MgPb3S4 (P3m1)

This crystal was derived from MgCd3S4 (P3m1; itself made from CdS by substitution) by replacing Cd by Pb.

The geometry is from HSE06 (our DFT code, 420 eV cutoff) under symmetry constraints. Values from r2SCAN (our DFT code) and the machine-learned potential PET-OMat-S follow a separate relaxation.

Computing times, on virtual CPUs of a shared AMD EPYC server
Method | k-points | One run
HSE06 (our DFT code) | 8×8×2 | 51 s on 4 CPUs
r2SCAN (our DFT code) | 8×8×2 | 42 s on 1 CPU
GLLB-SC (GPAW) | 8×8×2 | not given
HISS (our DFT code) | 6×6×2 | 55 s on 2 CPUs
PET-OMat-S | n/a | under 1 s on 1 CPU
One run is the wall time to compute the 8-atom cell from scratch, at fixed geometry with those k-points, plus any analysis of its bands, orbitals and charges, which differs between methods. Semilocal runs correct the energies, forces and stresses of HISS (our DFT code) for a coarse k-mesh, and a single run's time leaves them out.

The cell's proportions changed by 24% as it relaxed. A machine-learned potential finds that this structure, once disturbed, distorts and gains at least 79 meV per atom. Spin-orbit coupling is left out of the properties listed below, though the crystal holds Pb. The formation energy's elemental references include the S8 molecule.

Property | HSE06 | r2SCAN | PET-OMat-S
Band gap (eV) | 1.76 | 1.37 | n/a
Formation energy (eV/atom) | −0.659 | −0.758 | −0.622
Volume per atom (Å³) | 31.42 | 31.16 | 31.90
Harmonic-mean electron mass (m_e) | n/a | 0.554 | n/a
Harmonic-mean hole mass (m_e) | n/a | 0.84 | n/a

In HSE06 the gap is indirect. GLLB-SC in the program GPAW disagrees on the band gap, giving 2.51 eV.

At 0 K, HSE06 finds a vibration that is very soft or unstable.

data_MgPb3S4
_symmetry_space_group_name_H-M 'P3m1'
_symmetry_Int_Tables_number 156
_cell_length_a 4.125
_cell_length_b 4.125
_cell_length_c 17.061
_cell_angle_alpha 90
_cell_angle_beta 90
_cell_angle_gamma 120
loop_
_atom_site_label
_atom_site_fract_x
_atom_site_fract_y
_atom_site_fract_z
Mg1 0.3333 0.6667 0.0025
S1 0.6667 0.3333 0.4238
S2 0.3333 0.6667 0.1544
S3 0.6667 0.3333 0.9682
S4 0.3333 0.6667 0.6937
Pb1 0.6667 0.3333 0.233
Pb2 0.6667 0.3333 0.7744
Pb3 0.3333 0.6667 0.504